Relaxed structures: InF3

Films of InF3 with (11-20) faces were cut to different thicknesses. Each has the bulk's composition, and bare surfaces. The in-plane lattice was held at the bulk's, and all atoms relaxed.

The (11-20) surface of InF3 (R-3c), 5.4 Å film, relaxed in PBEsol:
16
Lattice="7.891 -0.0001 0 -0.4826 5.7276 0 0 0 17.7468" pbc="T T F"
F 3.057 1.671 6.098
F 0.406 4.056 6.098
F 5.677 2.864 7.057
In 3.664 2.714 7.598
In -0.201 3.014 7.598
F 7.383 1.135 8.392
F 1.731 2.864 8.414
F 3.971 4.593 8.392
F 1.973 0 9.333
F 4.212 1.729 9.355
F 7.142 3.998 9.355
In 0.041 0.15 10.148
In 3.422 5.578 10.148
F 5.918 0 10.69
F 0.647 1.192 11.649
F 2.816 4.535 11.649

The (11-20) surface of InF3 (R-3c), 8.1 Å film, relaxed in PBEsol:
24
Lattice="7.891 -0.0001 0 -0.4826 5.7276 0 0 0 20.45" pbc="T T F"
F 3.014 1.838 6.091
F 0.449 3.889 6.091
F 5.677 2.864 7.047
In -0.193 2.873 7.598
In 3.656 2.855 7.598
F 7.418 1.007 8.433
F 3.935 4.721 8.433
F 1.731 2.864 8.462
F 4.288 1.79 9.271
F 7.066 3.938 9.271
F 1.973 0 9.603
In 0 0 10.225
In 3.945 0 10.225
F 5.918 0 10.847
F 0.342 1.79 11.179
F 3.121 3.938 11.179
F 3.473 1.007 12.017
F 5.677 2.864 11.988
F -0.01 4.721 12.017
In 3.752 2.873 12.852
In 7.602 2.855 12.852
F 1.731 2.864 13.403
F 6.96 1.838 14.359
F 4.394 3.889 14.359

The (11-20) surface of InF3 (R-3c), 10.8 Å film, relaxed in PBEsol:
32
Lattice="7.891 -0.0001 0 -0.4826 5.7276 0 0 0 23.1533" pbc="T T F"
F 3.011 1.774 6.093
F 0.452 3.953 6.093
F 5.677 2.864 7.033
In 3.662 2.782 7.6
In -0.199 2.945 7.6
F 7.406 1.085 8.453
F 1.731 2.864 8.451
F 3.948 4.642 8.453
F 4.305 1.699 9.251
F 7.049 4.028 9.251
F 1.973 0 9.595
In 0.002 0.089 10.23
In 3.461 5.638 10.23
F 5.918 0 10.867
F 0.302 1.889 11.206
F 3.161 3.838 11.206
F 3.402 0.975 11.947
F 0.061 4.753 11.947
F 5.677 2.864 12.287
In 3.702 2.775 12.923
In -0.24 2.953 12.923
F 1.731 2.864 13.558
F 7.29 1.165 13.902
F 4.064 4.563 13.902
F 1.973 0 14.703
F 4.189 1.779 14.7
F 7.165 3.949 14.7
In 0.042 0.081 15.553
In 3.421 5.646 15.553
F 5.918 0 16.12
F 0.693 1.09 17.061
F 2.77 4.638 17.061

The (11-20) surface of InF3 (R-3c), 13.5 Å film, relaxed in PBEsol:
40
Lattice="7.891 -0.0001 0 -0.4826 5.7276 0 0 0 25.8565" pbc="T T F"
F 3.007 1.816 6.095
F 0.456 3.911 6.095
F 5.677 2.864 7.034
In 3.66 2.827 7.601
In -0.197 2.901 7.601
F 7.411 1.045 8.461
F 1.731 2.864 8.464
F 3.943 4.683 8.461
F 4.315 1.751 9.254
F 7.039 3.977 9.254
F 1.973 0 9.586
In 0.005 0.026 10.235
In 3.458 5.701 10.235
F 5.918 0 10.87
F 0.316 1.818 11.221
F 3.147 3.909 11.221
F 3.387 1.061 11.932
F 0.076 4.667 11.932
F 5.677 2.864 12.279
In -0.241 2.864 12.928
In 3.704 2.864 12.928
F 1.731 2.864 13.577
F 7.332 1.061 13.925
F 4.022 4.666 13.925
F 4.261 1.818 14.636
F 7.093 3.909 14.636
F 1.973 0 14.986
In 3.95 0.026 15.622
In 7.403 5.701 15.622
F 5.918 0 16.271
F 0.37 1.751 16.602
F 3.093 3.977 16.602
F 3.465 1.045 17.396
F 5.677 2.864 17.393
F -0.002 4.683 17.396
In 7.605 2.827 18.255
In 3.749 2.901 18.255
F 1.731 2.864 18.823
F 6.953 1.816 19.761
F 4.401 3.911 19.761
